Relaxed structures: CdZnO2

A uniaxial stress strained CdZnO2 along [100]. Positive strain is tensile. Indices refer to the conventional cell of the ordered crystal (P-4m2). The atoms and the rest of the lattice relaxed, so that the only stress is the imposed one.

CdZnO2 (P-4m2), -1.5% uniaxial strain along [100], relaxed in PBEsol (VASP):
{"group": "Pmm2", "cell": {"a": 3.315, "b": 3.359, "c": 4.97}, "sites": [["Cd", "1a", 0, 0, 0.9985], ["O", "1b", 0, 0.5, 0.7167], ["O", "1c", 0.5, 0, 0.2862], ["Zn", "1d", 0.5, 0.5, 0.4986]]}

CdZnO2 (P-4m2), -0.75% uniaxial strain along [100], relaxed in PBEsol (VASP):
{"group": "Pmm2", "cell": {"a": 3.34, "b": 3.362, "c": 4.94}, "sites": [["Cd", "1a", 0, 0, 0.9993], ["O", "1b", 0, 0.5, 0.7157], ["O", "1c", 0.5, 0, 0.2857], ["Zn", "1d", 0.5, 0.5, 0.4993]]}

CdZnO2 (P-4m2), +0.75% uniaxial strain along [100], relaxed in PBEsol (VASP):
{"group": "Pmm2", "cell": {"a": 3.37, "b": 3.391, "c": 4.873}, "sites": [["Cd", "1a", 0, 0, 0.9992], ["O", "1b", 0, 0.5, 0.715], ["O", "1c", 0.5, 0, 0.2864], ["Zn", "1d", 0.5, 0.5, 0.4993]]}

CdZnO2 (P-4m2), +1.5% uniaxial strain along [100], relaxed in PBEsol (VASP):
{"group": "Pmm2", "cell": {"a": 3.374, "b": 3.416, "c": 4.838}, "sites": [["Cd", "1a", 0, 0, 0.9985], ["O", "1b", 0, 0.5, 0.7154], ["O", "1c", 0.5, 0, 0.2875], ["Zn", "1d", 0.5, 0.5, 0.4987]]}

CdZnO2 (P-4m2), +1.5% uniaxial strain along [100], other dimensions held, relaxed in PBEsol (VASP):
{"group": "Pmm2", "cell": {"a": 3.365, "b": 3.416, "c": 4.907}, "sites": [["Cd", "1a", 0, 0, 0.9982], ["O", "1b", 0, 0.5, 0.7163], ["O", "1c", 0.5, 0, 0.2869], ["Zn", "1d", 0.5, 0.5, 0.4985]]}
